Relaxed structures: SnS2

In SnS2, a fraction x of the Sn atoms was replaced by Ti. Every composition used one cell of 9 atoms with 3 of these sites, and the atoms and the lattice relaxed.

TiSn2S6 (P-31m), relaxed in LDA (GPAW):
{"group": "P-31m", "cell": {"a": 6.197, "c": 5.509}, "sites": [["S", "6k", 0, 0.3187, 0.7414], ["Sn", "2c", "1/3", "2/3", 0], ["Ti", "1a", 0, 0, 0]]}

Ti2SnS6 (P-31m), relaxed in rev-vdW-DF2 (VASP):
{"group": "P-31m", "cell": {"a": 6.089, "c": 5.695}, "sites": [["S", "6k", 0, 0.3505, 0.2524], ["Sn", "1a", 0, 0, 0], ["Ti", "2c", "1/3", "2/3", 0]]}

Ti2SnS6 (P-31m), relaxed in LDA (CP2K):
{"group": "P-31m", "cell": {"a": 5.977, "c": 5.479}, "sites": [["S", "6k", 0, 0.3514, 0.2602], ["Sn", "1a", 0, 0, 0], ["Ti", "2c", "1/3", "2/3", 0]]}
